Relaxed structures: CaYSc2Se4

One point defect at a time was put into CaYSc2Se4: Y-on-Ca antisite; Se vacancy (next to 1 Ca, 3 Sc and 2 Y); Y interstitial. The perfect cell has 32 atoms. Its lattice was held, and the atoms relaxed.

A neutral Y-on-Ca antisite in CaYSc2Se4 (P2/m), 32-atom cell, relaxed in r2SCAN:
{"group": "C2/m", "cell": {"a": 13.822, "b": 15.901, "c": 7.996, "beta": 125.34}, "sites": [["Ca", "2b", 0, 0.5, 0], ["Ca", "4g", 0, 0.2499, 0], ["Sc", "2c", 0, 0, 0.5], ["Sc", "2d", 0, 0.5, 0.5], ["Sc", "4h", 0, 0.2466, 0.5], ["Sc", "8j", 0.2481, 0.1229, 0.9999], ["Se", "4i", 0.2441, 0.5, 0.7538], ["Se", "4i", 0.245, 0, 0.7544], ["Se", "8j", 0.0047, 0.3744, 0.7426], ["Se", "8j", 0.0051, 0.1245, 0.7456], ["Se", "8j", 0.2449, 0.2495, 0.7552], ["Y", "2a", 0, 0, 0], ["Y", "8j", 0.2484, 0.1239, 0.4969]]}

A neutral Y-on-Ca antisite in CaYSc2Se4 (P2/m), 32-atom cell, relaxed in PBEsol:
{"group": "C2/m", "cell": {"a": 13.656, "b": 15.703, "c": 7.903, "beta": 125.35}, "sites": [["Ca", "2b", 0, 0.5, 0], ["Ca", "4g", 0, 0.2497, 0], ["Sc", "2c", 0, 0, 0.5], ["Sc", "2d", 0, 0.5, 0.5], ["Sc", "4h", 0, 0.247, 0.5], ["Sc", "8j", 0.2483, 0.1233, 0.4966], ["Se", "4i", 0.2439, 0.5, 0.7338], ["Se", "4i", 0.2448, 0, 0.7348], ["Se", "8j", 0.0051, 0.3743, 0.2674], ["Se", "8j", 0.0053, 0.1245, 0.2652], ["Se", "8j", 0.2448, 0.2495, 0.7339], ["Y", "2a", 0, 0, 0], ["Y", "8j", 0.2485, 0.1242, 0.9999]]}

A neutral Se vacancy (next to 1 Ca, 3 Sc and 2 Y) in CaYSc2Se4 (P2/m), 32-atom cell, relaxed in r2SCAN:
31
Lattice="4.6342 0 6.5161 -6.9108 7.9504 0.0102 -6.9108 -7.9504 0.0102" pbc="T T T"
Ca -0.004 0 0.014
Sc -3.453 -2.036 0.062
Sc -3.453 2.036 0.062
Se -2.37 -3.951 1.623
Se -9.291 0 1.61
Se -2.414 0 1.553
Se -2.37 3.951 1.623
Se -5.654 -5.952 1.683
Se -5.671 -1.978 1.679
Se -5.671 1.978 1.679
Se -5.654 5.952 1.683
Sc 2.298 0 3.233
Sc -4.592 -3.937 3.26
Y -8.044 -2.021 3.284
Y -1.149 -1.934 3.268
Sc -4.554 0 3.258
Y -1.149 1.934 3.268
Y -8.044 2.021 3.284
Sc -4.592 3.937 3.26
Se -3.56 -5.98 4.849
Se -3.56 5.98 4.849
Se -6.802 -4.019 4.924
Se -3.539 -1.993 4.864
Se -6.789 0 4.934
Se -3.539 1.993 4.864
Se -6.802 4.019 4.924
Ca -2.274 -3.983 6.514
Sc -5.733 -2.045 6.527
Ca -2.224 0 6.476
Sc -5.733 2.045 6.527
Ca -2.274 3.983 6.514

A neutral Se vacancy (next to 1 Ca, 3 Sc and 2 Y) in CaYSc2Se4 (P2/m), 32-atom cell, relaxed in PBEsol:
31
Lattice="4.581 0 6.4394 -6.8288 7.8516 0.0082 -6.8288 -7.8516 0.0082" pbc="T T T"
Sc -10.248 -2.02 0.027
Ca -0.003 0 0.005
Sc -10.248 2.02 0.027
Sc -3.407 -2.02 0.078
Sc -3.407 2.02 0.078
Se -2.376 0 1.537
Se -2.341 -3.911 1.601
Se -9.167 0 1.569
Se -2.341 3.911 1.601
Se -5.593 -5.885 1.668
Se -5.605 -1.957 1.656
Se -5.605 1.957 1.656
Se -5.593 5.885 1.668
Sc -4.532 -3.893 3.216
Y -7.956 -1.987 3.245
Y -1.156 -1.939 3.216
Sc -11.333 0 3.183
Sc -4.498 0 3.204
Y -1.156 1.939 3.216
Y -7.956 1.987 3.245
Sc -4.532 3.893 3.216
Se -3.528 -5.906 4.793
Se -3.504 -1.966 4.807
Se -3.504 1.966 4.807
Se -3.528 5.906 4.793
Se -6.714 -3.969 4.865
Se -6.693 0 4.88
Se -6.714 3.969 4.865
Ca -2.244 -3.937 6.433
Ca -2.196 0 6.399
Ca -2.244 3.937 6.433

A neutral Y interstitial in CaYSc2Se4 (P2/m), 32-atom cell, relaxed in r2SCAN:
33
Lattice="4.6342 0 6.5161 -6.9108 7.9504 0.0102 -6.9108 -7.9504 0.0102" pbc="T T T"
Ca -6.855 -3.926 0.025
Ca -6.855 -0.049 0.025
Sc -10.381 -1.988 0.147
Ca 0.002 0.02 0.06
Ca -6.909 3.955 0.07
Sc -10.37 1.802 0.193
Sc -3.459 2.173 0.183
Y -3.383 -1.988 0.514
Se -9.179 -3.891 1.628
Se -9.179 -0.084 1.628
Se -5.69 -5.925 1.726
Se -2.344 0.281 1.685
Se -5.69 1.95 1.726
Se -9.255 3.694 1.695
Se -5.67 5.963 1.727
Se -5.775 -1.988 1.836
Y -1.644 -1.988 3.051
Sc -11.309 0.174 3.191
Sc -4.398 3.801 3.18
Sc -4.561 -3.97 3.304
Sc -4.561 -0.005 3.304
Y -8.046 1.833 3.349
Y -1.135 2.142 3.339
Y -8.092 -1.988 3.389
Sc 0.864 -1.988 4.223
Se -3.519 -5.919 4.944
Se -3.519 1.944 4.944
Se -3.562 5.963 4.899
Se -6.771 -3.918 5.023
Se -3.623 -1.988 4.962
Se -6.771 -0.057 5.023
Se 0.186 0.28 5.029
Se -6.725 3.696 5.04

A neutral Y interstitial in CaYSc2Se4 (P2/m), 32-atom cell, relaxed in PBEsol:
33
Lattice="4.581 0 6.4394 -6.8288 7.8516 0.0082 -6.8288 -7.8516 0.0082" pbc="T T T"
Ca 0 0.015 0.053
Ca -6.828 3.911 0.061
Sc -10.262 -1.963 0.156
Sc -10.244 1.758 0.207
Sc -3.416 2.168 0.199
Y -3.371 -1.963 0.488
Se -9.042 -3.836 1.608
Se -9.042 -0.09 1.608
Se -5.627 -5.854 1.698
Se -2.321 0.274 1.657
Se -5.627 1.928 1.698
Se -9.15 3.652 1.666
Se -5.601 5.889 1.702
Se -5.717 -1.963 1.829
Y -1.651 -1.963 3.021
Sc -11.17 0.171 3.135
Sc -4.341 3.755 3.127
Sc -4.51 -3.932 3.257
Sc -4.51 0.006 3.257
Y -7.945 1.823 3.312
Y -1.116 2.103 3.303
Y -8.002 -1.963 3.369
Sc 0.786 -1.963 4.161
Se -3.559 5.889 4.829
Se -3.483 -5.847 4.885
Se -3.607 -1.963 4.901
Se -3.483 1.921 4.885
Se -6.682 -3.868 4.964
Se -6.682 -0.058 4.964
Se 0.245 0.305 4.991
Se -6.584 3.62 5
Ca -2.169 -3.868 6.442
Ca -2.169 -0.058 6.442
